Relaxed structures: UAsS

One point defect at a time was put into UAsS: S vacancy; As vacancy; H interstitial. The perfect cell has 24 atoms. In each cell the atoms and the lattice relaxed.

UAsS (P4/nmm), spin-polarized, relaxed in PBEsol (our DFT code):
{"group": "P4/nmm", "origin": 2, "cell": {"a": 3.8, "c": 7.932}, "sites": [["As", "2a", 0.25, 0.75, 0], ["S", "2c", 0.25, 0.25, 0.6396], ["U", "2c", 0.25, 0.25, 0.2942]]}

UAsS (P4/nmm), spin-polarized, relaxed in LDA (our DFT code):
{"group": "P4/nmm", "origin": 2, "cell": {"a": 3.775, "c": 7.855}, "sites": [["As", "2a", 0.25, 0.75, 0], ["S", "2c", 0.25, 0.25, 0.6401], ["U", "2c", 0.25, 0.25, 0.2943]]}

UAsS (P4/nmm), spin-polarized, relaxed in r2SCAN (VASP):
{"group": "P4/nmm", "origin": 2, "cell": {"a": 3.903, "c": 8.403}, "sites": [["As", "2a", 0.25, 0.75, 0], ["S", "2c", 0.25, 0.25, 0.6292], ["U", "2c", 0.25, 0.25, 0.2824]]}

A neutral S vacancy in UAsS (P4/nmm), 24-atom cell, spin-polarized, relaxed in PBEsol (our DFT code):
{"group": "I4mm", "cell": {"a": 7.583, "c": 15.793}, "sites": [["As", "8d", 0, 0.2479, 0.4988], ["As", "8d", 0, 0.2516, 0.0003], ["S", "2a", 0, 0, 0.8194], ["S", "4b", 0, 0.5, 0.3199], ["S", "8c", 0.2483, 0.2483, 0.1806], ["U", "2a", 0, 0, 0.1445], ["U", "2a", 0, 0, 0.6475], ["U", "4b", 0, 0.5, 0.1482], ["U", "8c", 0.2493, 0.2493, 0.8534]]}

A neutral S vacancy in UAsS (P4/nmm), 24-atom cell, spin-polarized, relaxed in LDA (our DFT code):
{"group": "I4mm", "cell": {"a": 7.529, "c": 15.641}, "sites": [["As", "8d", 0, 0.2477, 0.4987], ["As", "8d", 0, 0.2518, 0.0004], ["S", "2a", 0, 0, 0.8198], ["S", "4b", 0, 0.5, 0.3202], ["S", "8c", 0.2484, 0.2484, 0.1803], ["U", "2a", 0, 0, 0.1447], ["U", "2a", 0, 0, 0.6478], ["U", "4b", 0, 0.5, 0.1484], ["U", "8c", 0.2489, 0.2489, 0.8533]]}

A neutral S vacancy in UAsS (P4/nmm), 24-atom cell, spin-polarized, relaxed in r2SCAN (VASP):
{"group": "I4mm", "cell": {"a": 7.82, "c": 16.69}, "sites": [["As", "8d", 0, 0.2461, 0.4986], ["As", "8d", 0, 0.2494, 0.9996], ["S", "2a", 0, 0, 0.8143], ["S", "4b", 0, 0.5, 0.3152], ["S", "8c", 0.2463, 0.2463, 0.1865], ["U", "2a", 0, 0, 0.1377], ["U", "2a", 0, 0, 0.6414], ["U", "4b", 0, 0.5, 0.1411], ["U", "8c", 0.2477, 0.2477, 0.8588]]}

A neutral As vacancy in UAsS (P4/nmm), 24-atom cell, spin-polarized, relaxed in PBEsol (our DFT code):
{"group": "I-4m2", "cell": {"a": 7.559, "c": 15.72}, "sites": [["As", "2a", 0, 0, 0], ["As", "4f", 0, 0.5, 0.5013], ["As", "8g", 0.2411, 0.2411, 0.5], ["S", "8i", 0, 0.2459, 0.6772], ["S", "8i", 0, 0.2487, 0.1801], ["U", "8i", 0, 0.2502, 0.852], ["U", "8i", 0, 0.254, 0.3533]]}

A neutral As vacancy in UAsS (P4/nmm), 24-atom cell, spin-polarized, relaxed in LDA (our DFT code):
{"group": "I-4m2", "cell": {"a": 7.508, "c": 15.577}, "sites": [["As", "2b", 0, 0, 0.5], ["As", "4f", 0, 0.5, 0.0013], ["As", "8g", 0.2409, 0.2409, 0], ["S", "8i", 0, 0.2459, 0.1767], ["S", "8i", 0, 0.2489, 0.6798], ["U", "8i", 0, 0.2501, 0.3517], ["U", "8i", 0, 0.2539, 0.8531]]}

A neutral As vacancy in UAsS (P4/nmm), 24-atom cell, spin-polarized, relaxed in r2SCAN (VASP):
{"group": "I-4m2", "cell": {"a": 7.788, "c": 16.707}, "sites": [["As", "2a", 0, 0, 0], ["As", "4f", 0, 0.5, 0.5007], ["As", "8g", 0.2468, 0.2468, 0.5], ["S", "8i", 0, 0.2471, 0.6834], ["S", "8i", 0, 0.2498, 0.1858], ["U", "8i", 0, 0.2491, 0.8582], ["U", "8i", 0, 0.2538, 0.3599]]}

A neutral H interstitial in UAsS (P4/nmm), 24-atom cell, spin-polarized, relaxed in PBEsol (our DFT code):
{"group": "I-4m2", "cell": {"a": 7.619, "c": 15.788}, "sites": [["As", "2a", 0, 0, 0], ["As", "2b", 0, 0, 0.5], ["As", "4f", 0, 0.5, 0.0011], ["As", "8g", 0.2489, 0.2489, 0], ["H", "2c", 0, 0.5, 0.25], ["S", "8i", 0, 0.235, 0.3248], ["S", "8i", 0, 0.2465, 0.8194], ["U", "8i", 0, 0.2552, 0.6461], ["U", "8i", 0, 0.26, 0.1516]]}

A neutral H interstitial in UAsS (P4/nmm), 24-atom cell, spin-polarized, relaxed in LDA (our DFT code):
{"group": "I-4m2", "cell": {"a": 7.564, "c": 15.637}, "sites": [["As", "2a", 0, 0, 0], ["As", "2b", 0, 0, 0.5], ["As", "4f", 0, 0.5, 0.001], ["As", "8g", 0.2488, 0.2488, 0], ["H", "2c", 0, 0.5, 0.25], ["S", "8i", 0, 0.2358, 0.3251], ["S", "8i", 0, 0.2465, 0.8199], ["U", "8i", 0, 0.2549, 0.6463], ["U", "8i", 0, 0.2595, 0.1515]]}

A neutral H interstitial in UAsS (P4/nmm), 24-atom cell, spin-polarized, relaxed in r2SCAN (VASP):
{"group": "I-4m2", "cell": {"a": 7.836, "c": 16.594}, "sites": [["As", "2a", 0, 0, 0], ["As", "2b", 0, 0, 0.5], ["As", "4f", 0, 0.5, 0.0024], ["As", "8g", 0.2479, 0.2479, 0], ["H", "2c", 0, 0.5, 0.25], ["S", "8i", 0, 0.2303, 0.3197], ["S", "8i", 0, 0.2483, 0.8146], ["U", "8i", 0, 0.2544, 0.64], ["U", "8i", 0, 0.2613, 0.1485]]}
